Tetragonal KCu4As3 from first principles

This crystal was modelled from KBe4As3 (P4/mmm) by replacing Be by Cu.

How was it computed?
We optimised the atoms and lattice with plane-wave r2SCAN in VASP, keeping the symmetry. For comparison we relaxed it with PBEsol (Quantum ESPRESSO), the machine-learned potential PET-OMat-S and optPBE-vdW (VASP).

Computing times, on virtual CPUs of a shared AMD EPYC server
Method | k-points | One run
r2SCAN (VASP) | 11×11×4 | not given
r2SCAN (GPAW) | 11×11×4 | 4.2 min on 8 CPUs
PBEsol (Quantum ESPRESSO) | 11×11×4 | not given
optPBE-vdW (VASP) | 11×11×4 | not given
HSE06 (VASP) | 6×6×2 | not given
PET-OMat-S | n/a | under 1 s on 1 CPU
One run is the wall time to compute the 8-atom cell from scratch, at fixed geometry with those k-points, plus any analysis of its bands, orbitals and charges, which differs between methods.

optPBE-vdW is a nonlocal van der Waals functional whose exchange was fitted to molecular dimers. The density of states is a broadened average over interpolated bands, and can be 20% or more from the value at the Fermi level itself.

What does the calculation predict?
Formation energy (eV/atom): r2SCAN gives −0.156, PBEsol gives −0.075, PET-OMat-S gives −0.093, optPBE-vdW gives −0.102
Volume per atom (Å³): r2SCAN gives 18.86, PBEsol gives 18.10, PET-OMat-S gives 19.34, optPBE-vdW gives 19.56
Bulk modulus (GPa): PET-OMat-S gives 41
Density of states at E_F (states/eV per atom): r2SCAN gives 0.49, PBEsol gives 0.47, optPBE-vdW gives 0.52

It has no band gap in r2SCAN, and the states at the Fermi level are mainly Cu d and As p.

What is known of its stability?
At 0 K, PET-OMat-S finds no imaginary vibration in a supercell of 32 atoms.

Where are the atoms?
The crystal is tetragonal (P4/mmm). Its primitive cell in POSCAR format:
KCu4As3
1.0
4.009 0 0
0 4.009 0
0 0 9.3884
Cu K As
4 1 3
Direct
0 0.5 0.3458
0 0.5 0.6542
0.5 0 0.3458
0.5 0 0.6542
0 0 0
0 0 0.5
0.5 0.5 0.208
0.5 0.5 0.792